Crystal record: BaPtTe (P-6m2)

The starting structure is a calculated one from the Alexandria database (agm003159012).

How was it computed?
Our DFT code relaxed the cell in r2SCAN, with our DFT code's soft PAW datasets, plane waves to 500 eV, Gaussian smearing of 0.1 eV. That geometry also served for the hybrid HSE06 (our DFT code) and RPA@r2SCAN (VASP). A copy was also relaxed with PBEsol (our DFT code).

Computing times, on virtual CPUs of a shared AMD EPYC server
Method | k-points | One run
r2SCAN (our DFT code) | 9×9×8 | 34 s on 1 CPU
r2SCAN (VASP) | 9×9×8 | not given
PBEsol (our DFT code) | 9×9×8 | 23 s on 1 CPU
r2SCAN+rVV10 (VASP) | 9×9×8 | not given
HSE06 (our DFT code) | 7×7×7 | 51 s on 2 CPUs
RPA@r2SCAN (VASP) | n/a | not given
One run is the wall time to compute the 3-atom cell from scratch, at fixed geometry with those k-points, plus any analysis of its bands, orbitals and charges, which differs between methods. The RPA's time for a cell covers about twenty starts of its program, on the primitive cell and several k-meshes, which count as one run.

The RPA's numerical error is about 5 meV per atom in a crystal with a clear gap and 15 in one without, or at times three times that, so it doesn't resolve smaller differences. The Fermi velocity is from interpolated bands, which at times puts it 10 to 20% too low. HSE06 tends to make a metal's bands too wide and its moments too large, so a GGA is often nearer to measurement. The density of states is a broadened average over interpolated bands, and can be 20% or more from the value at the Fermi level itself.

Where are the atoms?
The crystal is hexagonal (P-6m2). Its primitive cell in fractional coordinates:
a, b, c = 4.664, 4.664, 4.651 Å; α, β, γ = 90°, 90°, 120°
Te 0.6667 0.3333 0.5
Ba 0 0 0
Pt 0.3333 0.6667 0.5

What does the calculation predict?
Property | Method and value
Formation energy (eV/atom) | r2SCAN gives −1.298, PBEsol gives −1.127, RPA@r2SCAN gives −1.257
Volume per atom (Å³) | r2SCAN gives 29.20, PBEsol gives 28.08
Bulk modulus (GPa) | PBEsol gives 65
Density of states at E_F (states/eV per atom) | r2SCAN gives 0.10, HSE06 gives 0.04, PBEsol gives 0.20
Shear modulus (GPa) | PBEsol gives 27
Debye temperature from elasticity (K) | PBEsol gives 191
Highest phonon at Γ (cm⁻¹) | PBEsol gives 144
Mean Fermi velocity (10⁵ m/s) | PBEsol gives 3.2

It has no band gap in r2SCAN. It has none in HSE06 either.

What is known of its stability?
At 0 K, PBEsol finds no imaginary vibration in a supercell of 81 atoms.